Relaxed structures: Ni4ZnAl3

Films of Ni4ZnAl3 with (110) faces were cut to different thicknesses. Each has the bulk's composition, and bare surfaces. The in-plane lattice was held at the bulk's, and all atoms relaxed.

Ni4ZnAl3 (P4/mmm), relaxed in r2SCAN:
{"group": "P4/mmm", "cell": {"a": 2.862, "c": 11.421}, "sites": [["Al", "1d", 0.5, 0.5, 0.5], ["Al", "2h", 0.5, 0.5, 0.2492], ["Ni", "2g", 0, 0, 0.1276], ["Ni", "2g", 0, 0, 0.3747], ["Zn", "1c", 0.5, 0.5, 0]]}

Ni4ZnAl3 (P4/mmm), relaxed in PBEsol:
{"group": "P4/mmm", "cell": {"a": 2.862, "c": 11.391}, "sites": [["Al", "1d", 0.5, 0.5, 0.5], ["Al", "2h", 0.5, 0.5, 0.2487], ["Ni", "2g", 0, 0, 0.127], ["Ni", "2g", 0, 0, 0.3744], ["Zn", "1c", 0.5, 0.5, 0]]}

The (110) surface of Ni4ZnAl3 (P4/mmm), 4.0 Å film, relaxed in r2SCAN:
16
Lattice="11.4218 0 0 0 4.0473 0 0 0 15.0225" pbc="T T F"
Zn 0 0 6.38
Al 2.89 0 6.365
Al 5.711 0 6.383
Al 8.531 0 6.365
Ni 4.301 2.024 6.624
Ni 7.121 2.024 6.624
Ni 1.511 2.024 6.681
Ni 9.911 2.024 6.681
Ni 1.511 0 8.342
Ni 9.911 0 8.342
Ni 4.301 0 8.399
Ni 7.121 0 8.399
Zn 0 2.024 8.643
Al 5.711 2.024 8.639
Al 2.89 2.024 8.658
Al 8.531 2.024 8.658

The (110) surface of Ni4ZnAl3 (P4/mmm), 4.0 Å film, relaxed in PBEsol:
16
Lattice="11.3895 0 0 0 4.0472 0 0 0 15.0225" pbc="T T F"
Zn 0 0 6.369
Al 2.87 0 6.353
Al 5.695 0 6.374
Al 8.519 0 6.353
Ni 4.284 2.024 6.632
Ni 7.105 2.024 6.632
Ni 1.496 2.024 6.687
Ni 9.893 2.024 6.687
Ni 1.496 0 8.335
Ni 9.893 0 8.335
Ni 4.284 0 8.391
Ni 7.105 0 8.391
Al 5.695 2.024 8.649
Zn 0 2.024 8.654
Al 2.87 2.024 8.669
Al 8.519 2.024 8.669

The (110) surface of Ni4ZnAl3 (P4/mmm), 6.1 Å film, relaxed in r2SCAN:
24
Lattice="11.4218 0 0 0 4.0473 0 0 0 17.0449" pbc="T T F"
Zn 0 0 6.431
Al 2.846 0 6.413
Al 5.711 0 6.409
Al 8.576 0 6.413
Ni 1.483 2.024 6.625
Ni 4.289 2.024 6.607
Ni 7.133 2.024 6.607
Ni 9.938 2.024 6.625
Ni 1.466 0 8.522
Ni 4.288 0 8.522
Ni 7.134 0 8.522
Ni 9.955 0 8.522
Zn 0 2.024 8.522
Al 2.866 2.024 8.522
Al 5.711 2.024 8.522
Al 8.556 2.024 8.522
Ni 1.483 2.024 10.42
Ni 4.289 2.024 10.438
Ni 7.133 2.024 10.438
Ni 9.938 2.024 10.42
Zn 0 0 10.614
Al 2.846 0 10.632
Al 5.711 0 10.636
Al 8.576 0 10.632

The (110) surface of Ni4ZnAl3 (P4/mmm), 6.1 Å film, relaxed in PBEsol:
24
Lattice="11.3895 0 0 0 4.0472 0 0 0 17.0449" pbc="T T F"
Zn 0 0 6.428
Al 2.829 0 6.408
Al 5.695 0 6.408
Al 8.561 0 6.408
Ni 1.47 2.024 6.625
Ni 4.273 2.024 6.607
Ni 7.117 2.024 6.607
Ni 9.92 2.024 6.625
Ni 1.454 0 8.522
Ni 4.271 0 8.522
Ni 7.118 0 8.522
Ni 9.935 0 8.522
Zn 0 2.024 8.522
Al 2.851 2.024 8.522
Al 5.695 2.024 8.522
Al 8.538 2.024 8.522
Ni 1.47 2.024 10.42
Ni 4.273 2.024 10.438
Ni 7.117 2.024 10.438
Ni 9.92 2.024 10.42
Zn 0 0 10.617
Al 2.829 0 10.637
Al 5.695 0 10.637
Al 8.561 0 10.637

The (110) surface of Ni4ZnAl3 (P4/mmm), 8.1 Å film, relaxed in r2SCAN:
32
Lattice="11.4218 0 0 0 4.0473 0 0 0 19.0674" pbc="T T F"
Zn 0 0 6.415
Al 2.836 0 6.416
Al 5.711 0 6.429
Al 8.586 0 6.416
Ni 1.48 2.024 6.622
Ni 4.275 2.024 6.607
Ni 7.147 2.024 6.607
Ni 9.942 2.024 6.622
Ni 1.454 0 8.538
Ni 4.281 0 8.547
Ni 7.14 0 8.547
Ni 9.968 0 8.538
Zn 0 2.024 8.536
Al 2.846 2.024 8.53
Al 5.711 2.024 8.516
Al 8.576 2.024 8.53
Zn 0 0 10.531
Al 2.846 0 10.537
Al 8.576 0 10.537
Ni 1.454 2.024 10.529
Ni 4.281 2.024 10.52
Ni 7.14 2.024 10.52
Ni 9.968 2.024 10.529
Al 5.711 0 10.551
Ni 1.48 0 12.446
Ni 9.942 0 12.446
Ni 4.275 0 12.461
Ni 7.147 0 12.461
Al 5.711 2.024 12.638
Zn 0 2.024 12.653
Al 2.836 2.024 12.652
Al 8.586 2.024 12.652

The (110) surface of Ni4ZnAl3 (P4/mmm), 8.1 Å film, relaxed in PBEsol:
32
Lattice="11.3895 0 0 0 4.0472 0 0 0 19.0674" pbc="T T F"
Zn 0 0 6.413
Al 2.822 0 6.407
Al 5.695 0 6.416
Al 8.568 0 6.407
Ni 1.465 2.024 6.625
Ni 4.26 2.024 6.603
Ni 7.129 2.024 6.603
Ni 9.925 2.024 6.625
Ni 1.448 0 8.533
Ni 4.27 0 8.541
Ni 7.119 0 8.541
Ni 9.942 0 8.533
Zn 0 2.024 8.545
Al 2.837 2.024 8.532
Al 5.695 2.024 8.516
Al 8.552 2.024 8.532
Zn 0 0 10.523
Al 2.837 0 10.535
Al 8.552 0 10.535
Ni 1.448 2.024 10.535
Ni 4.27 2.024 10.526
Ni 7.119 2.024 10.526
Ni 9.942 2.024 10.535
Al 5.695 0 10.551
Ni 1.465 0 12.442
Ni 9.925 0 12.442
Ni 4.26 0 12.465
Ni 7.129 0 12.465
Zn 0 2.024 12.654
Al 2.822 2.024 12.66
Al 5.695 2.024 12.651
Al 8.568 2.024 12.66

The (110) surface of Ni4ZnAl3 (P4/mmm), 10.1 Å film, relaxed in r2SCAN:
40
Lattice="11.4218 0 0 0 4.0473 0 0 0 21.0899" pbc="T T F"
Zn 0 0 6.434
Al 2.845 0 6.416
Al 5.711 0 6.416
Al 8.577 0 6.416
Ni 1.478 2.024 6.626
Ni 4.281 2.024 6.595
Ni 7.141 2.024 6.595
Ni 9.944 2.024 6.626
Ni 1.469 0 8.54
Ni 4.286 0 8.533
Ni 7.136 0 8.533
Ni 9.953 0 8.54
Zn 0 2.024 8.542
Al 2.859 2.024 8.533
Al 5.711 2.024 8.513
Al 8.562 2.024 8.533
Zn 0 0 10.545
Al 2.854 0 10.545
Al 5.711 0 10.545
Al 8.568 0 10.545
Ni 1.457 2.024 10.545
Ni 4.294 2.024 10.545
Ni 7.128 2.024 10.545
Ni 9.965 2.024 10.545
Zn 0 2.024 12.548
Ni 1.469 0 12.55
Ni 4.286 0 12.557
Ni 7.136 0 12.557
Ni 9.953 0 12.55
Al 2.859 2.024 12.556
Al 5.711 2.024 12.577
Al 8.562 2.024 12.556
Ni 1.478 2.024 14.464
Ni 4.281 2.024 14.494
Ni 7.141 2.024 14.494
Ni 9.944 2.024 14.464
Zn 0 0 14.656
Al 2.845 0 14.674
Al 5.711 0 14.674
Al 8.577 0 14.674

The (110) surface of Ni4ZnAl3 (P4/mmm), 10.1 Å film, relaxed in PBEsol:
40
Lattice="11.3895 0 0 0 4.0472 0 0 0 21.0899" pbc="T T F"
Zn 0 0 6.43
Al 2.83 0 6.407
Al 5.695 0 6.405
Al 8.56 0 6.407
Ni 1.463 2.024 6.627
Ni 4.266 2.024 6.595
Ni 7.123 2.024 6.595
Ni 9.927 2.024 6.627
Ni 1.459 0 8.534
Ni 4.272 0 8.528
Ni 7.118 0 8.528
Ni 9.93 0 8.534
Zn 0 2.024 8.548
Al 2.847 2.024 8.534
Al 5.695 2.024 8.514
Al 8.543 2.024 8.534
Zn 0 0 10.545
Al 2.841 0 10.545
Al 5.695 0 10.545
Al 8.548 0 10.545
Ni 1.45 2.024 10.545
Ni 4.28 2.024 10.545
Ni 7.11 2.024 10.545
Ni 9.94 2.024 10.545
Zn 0 2.024 12.542
Ni 1.459 0 12.556
Ni 4.272 0 12.562
Ni 7.118 0 12.562
Ni 9.93 0 12.556
Al 2.847 2.024 12.556
Al 5.695 2.024 12.576
Al 8.543 2.024 12.556
Ni 1.463 2.024 14.462
Ni 4.266 2.024 14.495
Ni 7.123 2.024 14.495
Ni 9.927 2.024 14.462
Zn 0 0 14.659
Al 2.83 0 14.683
Al 5.695 0 14.685
Al 8.56 0 14.683
